Relaxed structures: GeC

A uniaxial stress strained GeC along [1-100]. Positive strain is tensile. The atoms and the rest of the lattice relaxed, so that the only stress is the imposed one.

GeC (R-3m), relaxed in PBEsol (GPAW):
{"group": "R-3m", "cell": {"a": 3.229, "c": 16.395}, "sites": [["C", "6c", 0, 0, 0.0475], ["Ge", "6c", 0, 0, 0.4251]]}

GeC (R-3m), relaxed in optB86b-vdW (VASP):
{"group": "R-3m", "cell": {"a": 3.265, "c": 16.56}, "sites": [["C", "6c", 0, 0, 0.0472], ["Ge", "6c", 0, 0, 0.425]]}

GeC (R-3m), +1% uniaxial strain along [1-100], relaxed in PBEsol (GPAW):
{"group": "C2/m", "cell": {"a": 5.649, "b": 3.223, "c": 5.781, "beta": 109.15}, "sites": [["C", "4i", 0.0479, 0, 0.1426], ["Ge", "4i", 0.0751, 0.5, 0.7248]]}

GeC (R-3m), +2% uniaxial strain along [1-100], relaxed in PBEsol (GPAW):
{"group": "C2/m", "cell": {"a": 5.705, "b": 3.218, "c": 5.787, "beta": 109.45}, "sites": [["C", "4i", 0.0483, 0, 0.1427], ["Ge", "4i", 0.0754, 0.5, 0.725]]}

GeC (R-3m), +3% uniaxial strain along [1-100], relaxed in PBEsol (GPAW):
{"group": "C2/m", "cell": {"a": 5.761, "b": 3.213, "c": 5.793, "beta": 109.74}, "sites": [["C", "4i", 0.0486, 0, 0.1428], ["Ge", "4i", 0.0756, 0.5, 0.7252]]}

GeC (R-3m), +3% uniaxial strain along [1-100], relaxed in optB86b-vdW (VASP):
{"group": "C2/m", "cell": {"a": 5.824, "b": 3.249, "c": 5.852, "beta": 109.72}, "sites": [["C", "4i", 0.0482, 0, 0.142], ["Ge", "4i", 0.0757, 0.5, 0.7256]]}

GeC (R-3m), +3% uniaxial strain along [1-100], other dimensions held, relaxed in PBEsol (GPAW):
{"group": "C2/m", "cell": {"a": 5.761, "b": 3.229, "c": 5.793, "beta": 109.36}, "sites": [["C", "4i", 0.0479, 0, 0.1426], ["Ge", "4i", 0.0763, 0.5, 0.7254]]}
